Relaxed structures: BAs

In BAs, one B atom in 16 was replaced by Zn, Ga or Hg. All runs used one cell of 32 atoms, in which the atoms and the lattice relaxed.

Zn substituting for B in BAs (F-43m), 1 in 16, relaxed in r2SCAN (VASP):
{"group": "I-43m", "cell": {"a": 9.673}, "sites": [["As", "8c", 0.1365, 0.1365, 0.8635], ["As", "24g", 0.1227, 0.1227, 0.3749], ["B", "6b", 0, 0, 0.5], ["B", "24g", 0.0017, 0.2533, 0.7467], ["Zn", "2a", 0, 0, 0]]}

Zn substituting for B in BAs (F-43m), 1 in 16, relaxed in PBEsol (VASP):
{"group": "I-43m", "cell": {"a": 9.653}, "sites": [["As", "8c", 0.1368, 0.1368, 0.8632], ["As", "24g", 0.1227, 0.1227, 0.3749], ["B", "6b", 0, 0, 0.5], ["B", "24g", 0.0014, 0.2534, 0.7466], ["Zn", "2a", 0, 0, 0]]}

Ga substituting for B in BAs (F-43m), 1 in 16, relaxed in r2SCAN (VASP):
{"group": "I-43m", "cell": {"a": 9.688}, "sites": [["As", "8c", 0.1379, 0.1379, 0.8621], ["As", "24g", 0.1228, 0.1228, 0.3754], ["B", "6b", 0, 0, 0.5], ["B", "24g", 0.0013, 0.2538, 0.7462], ["Ga", "2a", 0, 0, 0]]}

Ga substituting for B in BAs (F-43m), 1 in 16, relaxed in PBEsol (VASP):
{"group": "I-43m", "cell": {"a": 9.667}, "sites": [["As", "8c", 0.1382, 0.1382, 0.8618], ["As", "24g", 0.1227, 0.1227, 0.3753], ["B", "6b", 0, 0, 0.5], ["B", "24g", 0.001, 0.2539, 0.7461], ["Ga", "2a", 0, 0, 0]]}

Hg substituting for B in BAs (F-43m), 1 in 16, relaxed in r2SCAN (VASP):
{"group": "I-43m", "cell": {"a": 9.735}, "sites": [["As", "8c", 0.1443, 0.1443, 0.8557], ["As", "24g", 0.1216, 0.1216, 0.3752], ["B", "6b", 0, 0, 0.5], ["B", "24g", 0.0021, 0.255, 0.745], ["Hg", "2a", 0, 0, 0]]}

Hg substituting for B in BAs (F-43m), 1 in 16, relaxed in PBEsol (VASP):
{"group": "I-43m", "cell": {"a": 9.711}, "sites": [["As", "8c", 0.1446, 0.1446, 0.8554], ["As", "24g", 0.1216, 0.1216, 0.3751], ["B", "6b", 0, 0, 0.5], ["B", "24g", 0.0016, 0.2551, 0.7449], ["Hg", "2a", 0, 0, 0]]}
